Computed properties of Mg3BeSe2Te2 (R3m)

Mg3BeSe2Te2 was derived from Cd3ZnSe2Te2 (R3m; itself made from CdTe by substitution) by replacing Cd by Mg, then replacing Zn by Be.

The geometry is from HSE06 (our DFT code, 420 eV cutoff) under symmetry constraints. Values from r2SCAN (our DFT code) and the machine-learned potential PET-OMat-S+D3(BJ) follow a separate relaxation.

Computing times, on virtual CPUs of a shared AMD EPYC server
Method | k-points | One run
HSE06 (our DFT code) | 4×4×4 | 48 s on 2 CPUs
r2SCAN (our DFT code) | 7×7×7 | 78 s on 1 CPU
rSCAN (VASP) | 7×7×7 | not given
PET-OMat-S+D3(BJ) | n/a | under 1 s on 1 CPU
One run is the wall time to compute the 8-atom cell from scratch, at fixed geometry with those k-points, plus any analysis of its bands, orbitals and charges, which differs between methods. Semilocal runs correct the energies, forces and stresses of HSE06 (our DFT code) for a coarse k-mesh, and a single run's time leaves them out.

Spin-orbit coupling is left out of the properties listed below, though the crystal holds Te. The HSE06 k-mesh is coarse, which can put its gap about 0.05 eV off.

{"space_group": "R3m (No. 160, hexagonal axes)", "abc_angstrom": [4.225, 4.225, 42.029], "angles": [90, 90, 120], "sites": [["Be", "3a", 0, 0, 0.7498], ["Se", "3a", 0, 0, 0.5635], ["Se", "3a", 0, 0, 0.3117], ["Mg", "3a", 0, 0, 0.9988], ["Mg", "3a", 0, 0, 0.5023], ["Mg", "3a", 0, 0, 0.2505], ["Te", "3a", 0, 0, 0.0655], ["Te", "3a", 0, 0, 0.8078]]}

Be has 4 Te at 2.44 to 2.55 Å.

Property | HSE06 | r2SCAN | PET-OMat-S+D3(BJ)
Band gap (eV) | 2.51 | 2.27 | n/a
Formation energy (eV/atom) | −1.044 | −1.069 | −0.847
Volume per atom (Å³) | 27.07 | 27.14 | 26.49
Bulk modulus (GPa) | n/a | n/a | 47
Harmonic-mean electron mass (m_e) | n/a | 0.220 | n/a
Harmonic-mean hole mass (m_e) | n/a | 0.52 | n/a

In HSE06 the gap is direct. PBEsol in our DFT code disagrees on the band gap, giving 1.56 eV.

At 0 K, HSE06 finds no imaginary vibration at the zone centre.